Relaxed structures from a DFT study of interstitial P in HfSiO4 (I41/amd)

They can include metastable forms and reference structures, such as a clean host or a free molecule. Learned potentials proposed many of the starting structures, and made any amorphous part.

A periodic cell (Hf42O168PSi42, charge +3), relaxed in r2SCAN:
253
Lattice="-13.1625 0 5.9708 -6.5812 -13.1625 0 3.2906 3.2906 14.927" pbc="T T T"
O -4.515 -8.236 0.314
Si -3.292 -4.934 0.743
O -6.572 -10.318 1.15
O -6.566 -12.743 1.15
O -9.848 -12.746 1.815
O -3.29 -6.151 1.819
O -3.301 -3.711 1.817
Si -6.583 -11.53 2.234
Si -6.584 -5.011 2.262
Hf -3.219 -1.649 2.263
O -7.808 -8.244 2.644
O -5.38 -8.234 2.638
O -5.324 -1.702 2.698
O -1.187 -1.636 2.651
O -11.937 -11.535 3.286
O -7.797 -11.526 3.311
O -7.801 -4.973 3.33
O -5.364 -4.974 3.326
Hf -9.852 -11.517 3.732
Si -6.593 -8.243 3.724
Hf -9.87 -4.959 3.74
Hf -3.294 -4.941 3.728
Si -6.548 -1.682 3.788
O -9.884 -9.446 4.132
O -9.883 -7.019 4.135
O -3.307 -7.007 4.132
O -9.866 -2.869 4.142
O -3.255 -2.867 4.147
O -3.27 -0.436 4.14
O -13.173 -9.453 4.77
O -6.586 -9.454 4.81
O -13.166 -7.01 4.799
O -6.597 -7.029 4.808
O -6.552 -2.895 4.849
O -6.548 -0.444 4.813
O 0.02 -0.418 4.817
Hf -13.139 -11.526 5.178
Hf -6.545 -11.514 5.235
Si -9.889 -8.234 5.216
Hf -6.581 -4.965 5.242
Hf -13.163 -4.936 5.222
Si -9.851 -1.657 5.232
Si -3.273 -1.649 5.226
O -17.643 -11.528 5.615
O -15.22 -11.525 5.605
O -11.076 -11.516 5.616
O -8.639 -11.511 5.632
O -11.089 -4.944 5.634
O -8.659 -4.949 5.641
O -4.501 -4.938 5.635
O -2.06 -4.948 5.64
O -15.243 -8.229 6.28
O -11.104 -8.23 6.297
O -8.678 -8.232 6.301
O -4.543 -8.209 6.3
O -11.072 -1.654 6.299
O -8.633 -1.66 6.301
O -4.491 -1.654 6.304
O -2.061 -1.642 6.307
Si -16.43 -11.526 6.7
Si -9.862 -11.514 6.699
Hf -13.177 -8.223 6.685
Hf -6.62 -8.236 6.705
Si -9.877 -4.944 6.718
Si -3.286 -4.934 6.712
Hf -6.564 -1.669 6.728
Hf -13.134 -1.65 6.711
O -13.149 -10.299 7.067
O -6.593 -10.296 7.143
O -13.172 -6.157 7.125
O -6.592 -6.171 7.132
O -13.159 -3.72 7.12
O -6.578 -3.739 7.146
O -6.559 0.414 7.08
O -0.002 0.435 7.145
O -16.45 -10.304 7.767
O -9.876 -10.304 7.796
O -9.884 -6.159 7.802
O -3.287 -6.157 7.785
O -9.871 -3.729 7.8
O -3.286 -3.724 7.799
O -9.86 0.418 7.772
O -3.288 0.436 7.787
Si -13.156 -11.52 8.117
Si -6.606 -11.511 8.215
Hf -16.471 -8.23 8.184
Hf -9.898 -8.223 8.203
Hf -3.366 -8.212 8.207
Si -6.585 -4.958 8.215
Si -13.167 -4.935 8.197
Hf -9.858 -1.652 8.207
Hf -3.283 -1.649 8.198
O -14.4 -8.256 8.601
O -11.963 -8.239 8.618
O -7.836 -8.243 8.633
O -5.397 -8.223 8.632
O -7.787 -1.662 8.619
O -5.354 -1.655 8.625
O -11.926 -1.644 8.616
O -1.22 -1.638 8.624
O -14.364 -11.527 9.2
O -11.956 -11.516 9.227
O -18.535 -11.525 9.289
O -7.799 -4.959 9.298
O -5.368 -4.96 9.294
O -14.381 -4.918 9.281
O -11.956 -4.934 9.287
O -1.238 1.651 9.305
O 1.167 1.653 9.328
Hf -16.487 -11.518 9.659
Hf -9.87 -11.519 9.656
Si -13.19 -8.241 9.669
Si -6.619 -8.238 9.702
Hf -9.875 -4.936 9.693
Hf -3.294 -4.929 9.694
Si -6.575 -1.679 9.693
Si -13.133 -1.623 9.7
Si -0.01 -1.635 9.705
O -16.506 -9.437 10.076
O -9.903 -7.017 10.132
O -3.282 -7.015 10.099
O -9.862 -2.867 10.119
O -3.294 -2.859 10.117
O -9.871 -0.433 10.095
O -3.282 -0.416 10.113
O -9.941 -9.464 10.156
O -13.223 -7.003 10.748
O -13.178 -9.439 10.795
O -6.601 -9.449 10.791
O -6.599 -7.029 10.79
O -6.577 -2.878 10.791
O -13.154 -2.843 10.773
O -6.585 -0.451 10.769
O -0.014 -0.419 10.788
Hf -6.594 1.589 10.972
Si -16.522 -8.233 11.16
Si -9.93 -8.227 11.211
Si -3.273 -8.22 11.19
Hf -6.583 -4.957 11.185
Hf -13.168 -4.874 11.159
Si -9.872 -1.638 11.186
Si -3.294 -1.639 11.188
Hf -0.024 1.642 11.219
O -15.252 -11.478 11.43
O -17.628 -11.505 11.61
O -11.102 -4.922 11.606
O -8.658 -4.929 11.609
O -4.512 -4.949 11.601
O -2.076 -4.946 11.594
O -4.581 1.536 11.575
O -2.11 1.684 11.648
O 2.067 1.659 11.615
O -15.287 -8.264 12.236
O -11.146 -8.172 12.322
O -8.691 -8.239 12.296
O -4.492 -8.234 12.26
O -11.087 -1.654 12.27
O -8.652 -1.614 12.271
O -4.514 -1.618 12.271
O -2.087 -1.631 12.282
Hf -13.284 -8.083 12.552
Si -3.361 1.53 12.629
Si -16.364 -11.488 12.685
Hf -6.532 -8.23 12.66
Si -3.292 -4.952 12.675
Si -9.88 -4.884 12.669
Hf -6.585 -1.705 12.692
Hf -13.159 -1.626 12.689
Hf 0 -1.647 12.693
O -6.581 -10.295 13.107
O -13.134 -6.15 13.115
O -6.588 -6.167 13.095
O -13.17 -3.71 13.082
O -6.589 -3.732 13.101
O -0.007 0.437 13.103
O -6.654 0.459 13.132
O -13.056 -10.297 13.258
O -10.26 -10.266 13.629
O -3.297 -3.729 13.749
P -7.625 1.499 13.75
O -16.574 -10.265 13.777
O -3.29 -6.163 13.759
O -9.878 -6.107 13.762
O -9.871 -3.694 13.768
O -9.984 0.429 13.767
O -3.286 0.46 13.824
Hf -3.262 -8.231 14.181
Hf -9.7 -8.059 14.173
Si -6.586 -4.953 14.18
Si -13.161 -4.902 14.178
Hf -3.288 -1.692 14.174
Hf -9.896 -1.628 14.176
Si 0.025 1.648 14.184
Si -11.782 -10.18 14.282
O -14.358 -8.196 14.524
O -7.743 -8.22 14.58
O -5.335 -8.236 14.576
O -11.955 -1.644 14.598
O -7.801 -1.612 14.59
O -5.367 -1.65 14.575
O -1.224 -1.645 14.593
O -11.92 -8.574 14.706
O -11.937 -4.919 15.244
O -7.809 -4.949 15.249
O -1.213 1.678 15.246
O -14.375 -4.93 15.252
O -5.37 -4.946 15.253
O -7.747 1.545 15.285
O 1.232 1.638 15.265
O -5.223 1.842 15.371
Si -13.284 -8.245 15.721
Si -6.521 -8.233 15.679
Hf -3.295 -4.966 15.666
Hf -9.871 -4.879 15.693
Si -6.576 -1.635 15.667
Hf -9.985 1.655 15.705
Hf -3.159 1.509 15.848
O -9.784 -9.47 16.011
O -9.872 -7.025 16.049
O -16.431 -9.441 16.083
O -3.301 -2.898 16.073
O -9.872 -2.835 16.082
O -3.284 -0.491 16.116
O -9.89 -0.406 16.089
O -13.289 -9.479 16.749
O -13.12 -7.006 16.705
O -6.566 -7.013 16.741
O -6.589 -2.856 16.741
O -6.53 -0.414 16.742
O -13.169 -2.852 16.754
Si -9.851 -8.265 17.126
Hf -13.167 -4.912 17.156
Hf -6.58 -4.936 17.163
Si -9.873 -1.624 17.17
Hf -6.565 1.61 17.216
O -11.089 -4.921 17.557
O -8.664 -4.926 17.557
O -8.657 1.636 17.557
O -4.463 1.59 17.629
O -11.09 -8.29 18.178
O -15.218 -8.206 18.236
O -11.091 -1.636 18.244
O -8.65 -1.629 18.237
Si -9.876 -4.932 18.643
Hf -13.15 -8.231 18.676
Si -9.858 1.645 18.657
O -13.157 -6.156 19.043
O -13.175 -3.723 19.056
O -6.558 2.843 19.064
O -9.865 0.429 19.731
O -9.85 2.864 19.728
Si -13.169 -4.943 20.133
O -11.953 -1.642 20.555

A periodic cell (Hf42O168PSi42, charge +5), relaxed in r2SCAN:
253
Lattice="-13.1625 0 5.9708 -6.5812 -13.1625 0 3.2906 3.2906 14.927" pbc="T T T"
O -4.526 -8.15 0.314
Si -3.295 -4.848 0.71
O -6.44 -12.686 1.178
O -6.384 -10.245 1.622
P -7.252 -11.551 1.74
O -3.288 -6.077 1.791
O -3.295 -3.674 1.823
O -10.011 -12.72 1.868
Si -6.576 -4.896 2.236
Hf -3.307 -1.635 2.249
O -5.346 -8.283 2.629
O -7.821 -8.086 2.578
O -1.202 -1.619 2.632
O -5.366 -1.631 2.658
Si -5.122 -9.999 2.992
O -7.887 -11.646 3.09
O -5.36 -4.955 3.315
O -7.788 -4.94 3.316
O -12.005 -11.522 3.374
Si -6.685 -8.114 3.686
Hf -9.878 -4.912 3.727
Si -6.586 -1.621 3.736
Hf -10 -11.514 3.791
Hf -3.287 -4.892 3.75
O -9.83 -9.432 4.143
O -3.305 -7.06 4.083
O -9.875 -7 4.14
O -3.291 -2.85 4.144
O -9.869 -2.842 4.142
O -3.288 -0.42 4.155
O -6.372 -9.624 4.284
O -13.168 -9.449 4.816
O -13.177 -7.029 4.811
O -6.579 -2.848 4.806
O -6.601 -0.413 4.829
O 0.015 -0.447 4.793
O -6.598 -7.06 4.855
Si -9.847 -8.217 5.216
Hf -13.162 -4.964 5.208
Hf -6.591 -4.882 5.225
Si -9.866 -1.626 5.219
Si -3.287 -1.639 5.233
Hf -6.51 -11.645 5.261
Hf -13.191 -11.515 5.273
O -17.686 -11.545 5.6
O -8.618 -11.51 5.562
O -4.514 -4.952 5.624
O -11.093 -4.948 5.632
O -8.653 -4.942 5.626
O -2.091 -4.948 5.616
O -11.076 -11.509 5.653
O -15.274 -11.392 5.736
O -8.597 -8.259 6.254
O -15.252 -8.228 6.285
O -11.059 -8.229 6.299
O -4.583 -8.242 6.276
O -2.064 -1.654 6.3
O -11.09 -1.621 6.3
O -8.661 -1.643 6.314
O -4.506 -1.64 6.306
Si -9.815 -11.519 6.697
Hf -13.117 -8.236 6.682
Si -9.872 -4.96 6.704
Si -3.297 -4.951 6.711
Hf -13.149 -1.744 6.728
Hf -6.575 -1.63 6.726
Si -16.53 -11.517 6.751
Hf -6.598 -8.143 6.818
O -6.557 -10.288 7.028
O -13.13 -10.29 7.137
O -13.191 -6.184 7.125
O -6.585 -6.12 7.144
O -13.166 -3.751 7.132
O -6.583 -3.702 7.118
O -6.589 0.444 7.14
O 0.013 0.433 7.114
O -9.826 -10.301 7.77
O -16.901 -10.232 7.806
O -9.856 -6.182 7.777
O -3.295 -6.185 7.767
O -9.881 -3.744 7.781
O -3.298 -3.737 7.791
O -3.238 0.428 7.771
O -9.839 0.458 7.841
Hf -16.327 -8.024 8.09
Si -13.131 -11.505 8.219
Si -6.556 -11.483 8.173
Hf -9.894 -8.245 8.207
Hf -3.298 -8.246 8.188
Si -13.171 -4.974 8.21
Si -6.588 -4.895 8.219
Hf -9.858 -1.712 8.187
Hf -3.29 -1.653 8.203
O -14.399 -8.289 8.625
O -11.961 -8.232 8.601
O -7.81 -8.219 8.609
O -5.382 -8.219 8.614
O -11.934 -1.682 8.611
O -7.8 -1.651 8.626
O -1.213 -1.654 8.611
O -5.366 -1.63 8.622
O -14.376 -11.461 9.274
O -11.922 -11.53 9.294
O -14.397 -4.956 9.277
O -11.955 -4.973 9.282
O -7.806 -4.919 9.29
O -5.371 -4.917 9.293
O -1.189 1.68 9.253
O 1.236 1.671 9.257
O -18.361 -11.567 9.418
Si -13.159 -8.25 9.696
Si -6.599 -8.22 9.683
Hf -9.88 -4.983 9.694
Hf -3.302 -4.932 9.693
Si -13.152 -1.675 9.689
Si -6.579 -1.637 9.705
Si -0.001 -1.647 9.694
Hf -3.255 1.63 9.681
Hf -16.303 -11.786 9.864
O -16.824 -9.515 10.036
O -9.9 -9.46 10.096
O -9.904 -7.042 10.1
O -3.349 -7.017 10.093
O -9.879 -2.944 10.112
O -3.297 -2.871 10.116
O -9.841 -0.56 10.144
O -3.275 -0.431 10.099
O -13.151 -9.466 10.769
O -6.603 -9.437 10.752
O -13.196 -7.033 10.766
O -6.614 -7.005 10.754
O -13.171 -2.881 10.773
O -6.572 -2.853 10.787
O -6.605 -0.416 10.781
O 0.003 -0.424 10.77
Si -3.365 -8.231 11.149
Si -16.558 -8.258 11.15
Si -9.94 -8.252 11.179
Hf -13.164 -4.955 11.189
Hf -6.59 -4.907 11.188
Si -9.869 -1.781 11.232
Si -3.291 -1.645 11.182
Hf -6.498 1.636 11.223
Hf 0.024 1.629 11.171
O -15.195 -11.557 11.643
O -11.097 -4.979 11.607
O -8.655 -4.982 11.614
O -4.521 -4.989 11.617
O -2.09 -4.974 11.621
O -4.465 1.649 11.609
O 2.082 1.625 11.6
O -2.036 1.67 11.594
O -17.618 -11.62 11.69
O -15.303 -8.347 12.172
O -11.132 -8.244 12.277
O -8.716 -8.24 12.259
O -4.532 -8.225 12.327
O -11.094 -1.698 12.283
O -8.652 -1.716 12.293
O -4.505 -1.628 12.269
O -2.078 -1.638 12.268
Hf -6.711 -8.219 12.54
Hf -13.202 -8.245 12.656
Si -9.879 -4.971 12.684
Si -3.308 -4.976 12.687
Hf -13.165 -1.694 12.707
Hf -6.579 -1.652 12.696
Hf 0.001 -1.624 12.67
Si -3.245 1.668 12.681
Si -9.819 1.606 12.754
O -13.149 -10.308 13.095
O -6.511 -10.232 13.106
O -13.201 -6.18 13.087
O -6.549 -6.202 13.105
O -13.177 -3.748 13.091
O -6.581 -3.746 13.094
O -6.548 0.425 13.108
O 0.016 0.472 13.091
O -3.331 -3.73 13.75
O -16.426 -10.314 13.781
O -9.836 -10.278 13.764
O -9.871 -6.186 13.77
O -3.288 -6.181 13.834
O -9.886 -3.755 13.768
O -9.81 0.393 13.814
O -3.264 0.455 13.762
Hf -3.142 -8.308 13.956
Hf -3.291 -1.586 14.14
Hf -9.925 -8.229 14.19
Si -13.185 -4.964 14.171
Si -6.606 -4.966 14.165
Hf -9.865 -1.681 14.201
Si -6.561 1.644 14.187
Si 0.022 1.693 14.171
O -7.584 -8.205 14.508
O -14.403 -8.235 14.562
O -11.961 -8.229 14.586
O -11.947 -1.652 14.588
O -5.349 -1.653 14.595
O -7.786 -1.647 14.59
O -1.223 -1.604 14.573
O -11.965 -4.961 15.247
O -5.383 -4.99 15.25
O -14.397 -4.95 15.257
O -7.813 -4.94 15.255
O -7.778 1.652 15.268
O -5.343 1.662 15.261
O -1.197 1.675 15.252
O 1.237 1.716 15.264
O -4.979 -8.061 15.417
Hf -3.351 -4.787 15.576
Si -13.188 -8.227 15.654
Hf -9.901 -4.938 15.66
Si -6.573 -1.628 15.668
Hf -9.851 1.614 15.687
Hf -3.277 1.66 15.674
Si -6.672 -8.175 15.803
O -16.517 -9.454 16.075
O -9.849 -9.422 16.082
O -9.852 -7.02 16.087
O -9.877 -2.879 16.083
O -3.256 -2.833 16.077
O -9.872 -0.446 16.1
O -3.285 -0.405 16.079
O -13.172 -9.434 16.745
O -13.183 -7.015 16.741
O -13.173 -2.858 16.746
O -6.589 -2.846 16.746
O -6.768 -6.967 16.842
O -6.568 -0.418 16.754
Hf -13.181 -4.924 17.142
Si -9.895 -8.223 17.179
Hf -6.664 -4.877 17.171
Si -9.873 -1.665 17.168
Hf -6.567 1.65 17.16
O -11.116 -4.964 17.573
O -8.687 -4.922 17.582
O -8.646 1.648 17.587
O -4.504 1.675 17.579
O -15.259 -8.24 18.171
O -11.088 -1.663 18.247
O -8.657 -1.661 18.249
O -11.111 -8.22 18.263
Hf -13.127 -8.211 18.613
Si -9.869 1.607 18.649
Si -9.906 -4.947 18.652
O -13.205 -6.155 19.068
O -13.163 -3.703 19.051
O -6.568 2.9 19.086
O -9.883 2.845 19.726
O -9.868 0.415 19.752
Si -13.189 -4.917 20.115
O -11.945 -1.604 20.55

A periodic cell (Hf42O168PSi42, charge -2, atomic moments summing to 0.8 μB), relaxed in r2SCAN:
253
Lattice="-13.1625 0 5.9708 -6.5812 -13.1625 0 3.2906 3.2906 14.927" pbc="T T T"
O -4.513 -8.213 0.312
Si -3.295 -4.939 0.746
O -7.145 -12.613 1.009
O -6.539 -10.285 1.164
O -9.885 -12.728 1.799
O -3.298 -6.155 1.825
O -3.291 -3.721 1.825
Si -6.482 -11.557 2.242
Si -6.58 -4.939 2.234
Hf -3.266 -1.635 2.224
O -7.798 -8.216 2.649
O -5.367 -8.211 2.673
O -5.355 -1.643 2.654
O -1.201 -1.634 2.651
O -7.752 -11.552 3.336
O -11.934 -11.516 3.317
O -7.797 -4.947 3.31
O -5.366 -4.923 3.315
O -5.406 -11.16 3.511
Hf -9.834 -11.524 3.722
Si -6.592 -8.212 3.742
Hf -9.869 -4.946 3.719
Hf -3.293 -4.934 3.726
Si -6.574 -1.635 3.732
O -9.862 -9.448 4.145
O -9.872 -7.02 4.142
O -9.767 -2.889 4.071
O -3.283 -2.861 4.146
O -3.291 -0.43 4.133
O -3.297 -6.995 4.153
O -13.179 -9.444 4.807
O -13.166 -7.012 4.81
O -6.581 -6.978 4.806
O -6.591 -2.856 4.806
O 0.078 -0.46 4.776
O -6.582 -0.426 4.82
O -6.675 -9.375 4.875
Hf -13.207 -11.52 5.234
Hf -6.567 -11.488 5.207
Si -9.88 -8.233 5.226
Hf -13.17 -4.934 5.23
Hf -6.588 -4.924 5.223
Si -9.883 -1.731 5.213
Si -3.299 -1.64 5.22
O -15.29 -11.551 5.618
O -11.105 -11.516 5.638
O -8.666 -11.52 5.63
O -11.086 -4.962 5.631
O -8.66 -4.942 5.633
O -4.515 -4.923 5.638
O -2.081 -4.945 5.643
O -11.087 -2.104 6.21
O -15.244 -8.22 6.305
O -11.104 -8.244 6.297
O -8.678 -8.205 6.32
O -4.512 -8.227 6.302
O -8.671 -1.639 6.301
O -4.518 -1.645 6.298
O -2.089 -1.619 6.309
Si -16.559 -11.565 6.715
Si -9.884 -11.516 6.706
Hf -13.176 -8.231 6.716
Hf -6.599 -8.22 6.715
Si -9.874 -4.946 6.719
Si -3.299 -4.932 6.716
Hf -13.145 -1.663 6.702
Hf -6.607 -1.631 6.728
O -13.186 -10.3 7.128
O -6.588 -10.294 7.143
O -13.163 -6.177 7.14
O -6.587 -6.145 7.131
O -13.228 -3.772 7.087
O -6.586 -3.714 7.128
O -0.005 0.417 7.131
O -6.571 0.436 7.154
P -11.524 0.179 7.475
O -16.503 -10.29 7.791
O -9.867 -10.3 7.792
O -9.888 -6.174 7.789
O -3.302 -6.148 7.793
O -9.813 -3.771 7.837
O -3.289 -3.714 7.794
O -3.29 0.434 7.794
O -9.304 0.544 7.938
Si -13.166 -11.501 8.227
Hf -16.465 -8.257 8.208
Hf -9.882 -8.228 8.211
Hf -3.298 -8.23 8.206
Si -13.17 -4.946 8.208
Si -6.586 -4.929 8.209
Hf -9.892 -1.662 8.224
Hf -3.294 -1.635 8.202
Si 0.001 1.638 8.201
O -14.384 -8.229 8.629
O -11.952 -8.239 8.628
O -7.807 -8.221 8.625
O -5.373 -8.223 8.618
O -7.781 -1.674 8.623
O -5.354 -1.642 8.629
O -1.22 -1.644 8.623
O -11.95 -2.113 8.716
O -11.917 -11.513 9.278
O -11.957 -4.961 9.295
O -7.791 -4.952 9.3
O -14.384 -4.939 9.293
O -5.364 -4.923 9.281
O -1.212 1.642 9.287
O 1.218 1.638 9.282
O -14.304 -11.384 9.383
Hf -16.427 -11.495 9.712
Hf -9.866 -11.514 9.697
Si -13.168 -8.225 9.708
Si -6.587 -8.225 9.698
Hf -9.878 -4.93 9.697
Hf -3.295 -4.934 9.699
Si -13.152 -1.727 9.711
Si -6.577 -1.643 9.702
Si -0.003 -1.643 9.7
O -16.409 -9.425 10.126
O -9.875 -9.443 10.119
O -9.882 -7.009 10.118
O -3.317 -7.009 10.099
O -9.814 -2.878 10.149
O -3.288 -2.858 10.115
O -9.923 -0.43 10.136
O -3.285 -0.424 10.114
O -13.138 -9.42 10.812
O -6.59 -9.443 10.773
O -13.177 -7.007 10.785
O -6.582 -7.008 10.775
O -6.576 -2.855 10.789
O -6.581 -0.421 10.777
O -0.001 -0.425 10.777
O -13.274 -2.883 10.855
Hf -13.15 -11.5 11.199
Si -16.451 -8.211 11.199
Si -9.882 -8.224 11.196
Si -3.307 -8.23 11.175
Hf -13.173 -4.94 11.206
Hf -6.593 -4.93 11.19
Si -9.876 -1.648 11.204
Si -3.289 -1.64 11.192
Hf 0.004 1.65 11.189
O -15.226 -11.524 11.626
O -11.1 -4.929 11.616
O -8.664 -4.943 11.612
O -4.514 -4.919 11.595
O -2.081 -4.938 11.606
O -4.498 1.647 11.608
O -2.068 1.65 11.609
O 2.074 1.667 11.597
O -17.665 -11.534 11.659
O -15.24 -8.211 12.286
O -11.095 -8.22 12.279
O -8.667 -8.223 12.274
O -4.522 -8.228 12.255
O -11.087 -1.683 12.291
O -8.657 -1.625 12.283
O -4.508 -1.637 12.268
O -2.074 -1.638 12.271
Hf -13.165 -8.226 12.696
Hf -6.598 -8.208 12.683
Si -9.879 -4.938 12.689
Si -3.302 -4.921 12.681
Hf -13.167 -1.643 12.682
Hf -6.583 -1.638 12.684
Hf 0 -1.64 12.685
Si -9.86 1.635 12.703
Si -3.284 1.647 12.688
O -13.158 -10.301 13.111
O -6.582 -10.292 13.102
O -13.167 -6.155 13.109
O -6.613 -6.124 13.073
O -13.166 -3.72 13.126
O -6.583 -3.707 13.104
O -6.574 0.428 13.107
O -0.007 0.436 13.089
O -16.435 -10.304 13.775
O -9.875 -10.298 13.766
O -9.884 -6.154 13.769
O -3.341 -6.132 13.756
O -9.866 -3.725 13.772
O -3.293 -3.703 13.754
O -9.854 0.422 13.787
O -3.289 0.43 13.765
Hf -9.882 -8.226 14.186
Hf -3.324 -8.203 14.166
Si -13.165 -4.94 14.19
Si -6.586 -4.929 14.176
Hf -9.874 -1.651 14.185
Hf -3.291 -1.646 14.181
Si -6.577 1.643 14.186
Si -0.005 1.647 14.176
O -5.445 -8.092 14.498
O -14.386 -8.231 14.601
O -11.955 -8.232 14.597
O -7.832 -8.222 14.604
O -7.799 -1.657 14.589
O -5.364 -1.652 14.587
O -11.946 -1.647 14.599
O -1.224 -1.63 14.595
O -14.385 -4.943 15.263
O -11.946 -4.94 15.264
O -7.799 -4.942 15.26
O -5.37 -4.932 15.255
O -7.794 1.643 15.259
O -5.359 1.642 15.261
O -1.227 1.647 15.251
O 1.199 1.616 15.257
Si -13.169 -8.235 15.683
Si -6.583 -8.211 15.655
Hf -3.286 -4.965 15.674
Hf -9.872 -4.939 15.675
Si -6.581 -1.654 15.664
Hf -9.869 1.641 15.672
Hf -3.287 1.652 15.678
O -16.477 -9.446 16.067
O -9.877 -9.438 16.087
O -9.88 -7.009 16.093
O -9.861 -2.865 16.084
O -3.285 -2.863 16.081
O -9.881 -0.436 16.088
O -3.297 -0.426 16.087
O -13.162 -7.006 16.741
O -13.17 -2.858 16.749
O -6.581 -2.869 16.747
O -6.585 -0.434 16.728
O -13.161 -9.457 16.751
O -6.564 -7.01 16.754
Si -9.865 -8.226 17.176
Hf -13.157 -4.934 17.168
Hf -6.574 -4.945 17.166
Si -9.872 -1.651 17.167
Hf -6.577 1.643 17.171
O -11.074 -4.91 17.562
O -8.648 -4.943 17.584
O -8.658 1.609 17.563
O -4.494 1.672 17.572
O -15.245 -8.236 18.189
O -11.094 -1.661 18.237
O -8.653 -1.645 18.241
O -11.083 -8.23 18.251
Si -9.87 1.642 18.649
Hf -13.182 -8.203 18.675
Si -9.871 -4.936 18.657
O -13.081 -6.091 19.009
O -13.176 -3.694 19.073
O -6.659 2.827 19.104
O -9.932 0.41 19.701
O -9.821 2.861 19.716
Si -13.16 -4.925 20.14
O -14.348 -7.89 20.373
O -11.961 -1.663 20.552
